Ba2Mg4Te5S (C2)

Ba2Mg4Te5S was derived from BaMg2S3 (Immm) by replacing 83.3% of the S by Te in an ordered pattern.

How was it computed?
We optimised the atoms and lattice with plane-wave HSE06 in our DFT code, keeping the symmetry. For comparison we relaxed it with r2SCAN (our DFT code) and the machine-learned potential PET-OMat-S.

Computing times, on virtual CPUs of a shared Intel Xeon server
Method | k-points | One run
HSE06 (our DFT code) | 5×4×5 | 3.3 min on 8 CPUs
r2SCAN (our DFT code) | 5×4×5 | 5.8 min on 2 CPUs
mBEEF (VASP) | 5×4×5 | not given
RS-DDH (VASP) | 3×2×3 | not given
PET-OMat-S | n/a | under 1 s on 1 CPU
One run is the wall time to compute the 12-atom cell from scratch, at fixed geometry with those k-points, plus any analysis of its bands, orbitals and charges, which differs between methods. One run of RS-DDH (VASP) leaves out the run for its permittivity.

Spin-orbit coupling is left out of the properties listed below, though the crystal holds Te. The formation energy's elemental references include the S8 molecule.

Where are the atoms?
data_Ba2Mg4Te5S
_symmetry_space_group_name_H-M 'C2'
_symmetry_Int_Tables_number 5
_cell_length_a 7.326
_cell_length_b 14.577
_cell_length_c 7.314
_cell_angle_alpha 90
_cell_angle_beta 105.39
_cell_angle_gamma 90
loop_
_atom_site_label
_atom_site_fract_x
_atom_site_fract_y
_atom_site_fract_z
Mg1 0.2695 0.5602 0.2285
Mg2 0.2366 0.9483 0.2336
Te1 0.2531 0.7506 0.2386
Te2 0 0.9421 0.5
Te3 0 0.4451 0
Te4 0 0.5579 0.5
S1 0 0.0466 0
Ba1 0.2444 0.245 0.2554

What does the calculation predict?
Band gap (eV): HSE06 gives 1.56, r2SCAN gives 1.30
Formation energy (eV/atom): HSE06 gives −1.362, r2SCAN gives −1.410, PET-OMat-S gives −1.175
Volume per atom (Å³): HSE06 gives 31.38, r2SCAN gives 31.59, PET-OMat-S gives 32.12
Harmonic-mean electron mass (m_e): r2SCAN gives 0.403

In HSE06 the gap is indirect. PBEsol in the program VASP disagrees on the band gap, giving 0.74 eV. Local-orbital PBEsol in the program CP2K has no result, as it failed a test of convergence.

What is known of its stability?
At 0 K, PET-OMat-S finds a vibration that is very soft or unstable. Its HSE06 energy of mixing from BaMg2S3 and BaMg2Te3 in the Immm structure is +17 meV/atom.